Relaxed structures: CoCuO3

In CoCuO3, one Co atom in 8 was replaced by Fe, Rh or Pt. All runs used one cell of 40 atoms, in which the atoms and the lattice relaxed.

CoCuO3 (R-3), relaxed in r2SCAN+rVV10:
{"group": "R-3", "cell": {"a": 4.822, "c": 13.224}, "sites": [["Co", "6c", 0, 0, 0.3432], ["Cu", "6c", 0, 0, 0.1424], ["O", "18f", 0.0183, 0.7045, 0.2548]]}

Fe substituting for Co in CoCuO3 (R-3), 1 in 8, spin-polarized, relaxed in r2SCAN:
{"group": "R3", "cell": {"a": 9.678, "c": 13.323}, "sites": [["Co", "3a", 0, 0, 0.6574], ["Co", "9b", 0.0004, 0.5005, 0.3431], ["Co", "9b", 0.0008, 0.4999, 0.6575], ["Cu", "3a", 0, 0, 0.14], ["Cu", "3a", 0, 0, 0.8558], ["Cu", "9b", 0.0005, 0.4998, 0.8566], ["Cu", "9b", 0.1657, 0.8322, 0.478], ["Fe", "3a", 0, 0, 0.3412], ["O", "9b", 0.0077, 0.1557, 0.7453], ["O", "9b", 0.0085, 0.6554, 0.746], ["O", "9b", 0.0104, 0.1869, 0.0788], ["O", "9b", 0.0179, 0.8408, 0.5884], ["O", "9b", 0.0195, 0.3411, 0.5879], ["O", "9b", 0.1568, 0.1464, 0.2546], ["O", "9b", 0.1589, 0.6766, 0.5893], ["O", "9b", 0.1734, 0.0157, 0.4098]]}

Fe substituting for Co in CoCuO3 (R-3), 1 in 8, spin-polarized, relaxed in PBEsol (doubtful):
{"group": "R3", "cell": {"a": 9.655, "c": 13.315}, "sites": [["Co", "3a", 0, 0, 0.657], ["Co", "9b", 0.0002, 0.5004, 0.343], ["Co", "9b", 0.0006, 0.5005, 0.6574], ["Cu", "3a", 0, 0, 0.1388], ["Cu", "3a", 0, 0, 0.8592], ["Cu", "9b", 0.0005, 0.4994, 0.8592], ["Cu", "9b", 0.1669, 0.3341, 0.4748], ["Fe", "3a", 0, 0, 0.3427], ["O", "9b", 0.0093, 0.1872, 0.0783], ["O", "9b", 0.0095, 0.6862, 0.0783], ["O", "9b", 0.0104, 0.1571, 0.7446], ["O", "9b", 0.019, 0.8432, 0.5885], ["O", "9b", 0.0205, 0.3438, 0.5887], ["O", "9b", 0.1564, 0.6754, 0.5896], ["O", "9b", 0.1581, 0.1461, 0.255], ["O", "9b", 0.1734, 0.0181, 0.4101]]}

Fe substituting for Co in CoCuO3 (R-3), 1 in 8, spin-polarized, relaxed in r2SCAN+rVV10:
{"group": "R3", "cell": {"a": 9.655, "c": 13.268}, "sites": [["Co", "3a", 0, 0, 0.6572], ["Co", "9b", 0.0004, 0.5004, 0.3432], ["Co", "9b", 0.0007, 0.4999, 0.6573], ["Cu", "3a", 0, 0, 0.1402], ["Cu", "3a", 0, 0, 0.8558], ["Cu", "9b", 0.0005, 0.4998, 0.8565], ["Cu", "9b", 0.1658, 0.8323, 0.478], ["Fe", "3a", 0, 0, 0.3414], ["O", "9b", 0.0076, 0.1558, 0.7455], ["O", "9b", 0.0084, 0.6555, 0.7461], ["O", "9b", 0.0103, 0.1867, 0.0789], ["O", "9b", 0.0179, 0.8408, 0.5882], ["O", "9b", 0.0193, 0.341, 0.5877], ["O", "9b", 0.1567, 0.1466, 0.2544], ["O", "9b", 0.159, 0.6767, 0.5891], ["O", "9b", 0.1735, 0.0157, 0.4101]]}

Rh substituting for Co in CoCuO3 (R-3), 1 in 8, spin-polarized, relaxed in r2SCAN:
{"group": "R3", "cell": {"a": 9.736, "c": 13.327}, "sites": [["Co", "3a", 0, 0, 0.657], ["Co", "9b", 0.0001, 0.5009, 0.3429], ["Co", "9b", 0.005, 0.5017, 0.6572], ["Cu", "3a", 0, 0, 0.1408], ["Cu", "3a", 0, 0, 0.8555], ["Cu", "9b", 0.1665, 0.3337, 0.1898], ["Cu", "9b", 0.1679, 0.8311, 0.4782], ["O", "9b", 0.008, 0.6556, 0.7449], ["O", "9b", 0.0088, 0.1835, 0.0784], ["O", "9b", 0.0092, 0.1556, 0.7451], ["O", "9b", 0.0188, 0.8416, 0.5879], ["O", "9b", 0.0204, 0.342, 0.5886], ["O", "9b", 0.1599, 0.6781, 0.5882], ["O", "9b", 0.1638, 0.1524, 0.2519], ["O", "9b", 0.1653, 0.48, 0.0811], ["Rh", "3a", 0, 0, 0.3444]]}

Rh substituting for Co in CoCuO3 (R-3), 1 in 8, spin-polarized, relaxed in PBEsol (doubtful):
{"group": "R3", "cell": {"a": 9.716, "c": 13.318}, "sites": [["Co", "3a", 0, 0, 0.6569], ["Co", "9b", 0.0002, 0.5003, 0.3425], ["Co", "9b", 0.0053, 0.5024, 0.6574], ["Cu", "3a", 0, 0, 0.1373], ["Cu", "3a", 0, 0, 0.8585], ["Cu", "9b", 0.1666, 0.8326, 0.1928], ["Cu", "9b", 0.1679, 0.8302, 0.4751], ["O", "9b", 0.0073, 0.1842, 0.0774], ["O", "9b", 0.0089, 0.6864, 0.0776], ["O", "9b", 0.0117, 0.157, 0.7442], ["O", "9b", 0.0204, 0.8444, 0.5886], ["O", "9b", 0.0209, 0.3447, 0.5887], ["O", "9b", 0.1577, 0.6768, 0.5886], ["O", "9b", 0.1643, 0.1522, 0.253], ["O", "9b", 0.168, 0.4808, 0.0816], ["Rh", "3a", 0, 0, 0.3449]]}

Rh substituting for Co in CoCuO3 (R-3), 1 in 8, spin-polarized, relaxed in r2SCAN+rVV10:
{"group": "R3", "cell": {"a": 9.713, "c": 13.272}, "sites": [["Co", "3a", 0, 0, 0.6568], ["Co", "9b", 0.0002, 0.5009, 0.3431], ["Co", "9b", 0.005, 0.5016, 0.6571], ["Cu", "3a", 0, 0, 0.141], ["Cu", "3a", 0, 0, 0.8555], ["Cu", "9b", 0.1665, 0.3337, 0.1898], ["Cu", "9b", 0.1679, 0.831, 0.4782], ["O", "9b", 0.0078, 0.6556, 0.7451], ["O", "9b", 0.0088, 0.1834, 0.0786], ["O", "9b", 0.0092, 0.1557, 0.7452], ["O", "9b", 0.0186, 0.8415, 0.5877], ["O", "9b", 0.0203, 0.3419, 0.5884], ["O", "9b", 0.16, 0.678, 0.588], ["O", "9b", 0.1639, 0.1525, 0.2516], ["O", "9b", 0.165, 0.4799, 0.0812], ["Rh", "3a", 0, 0, 0.3446]]}
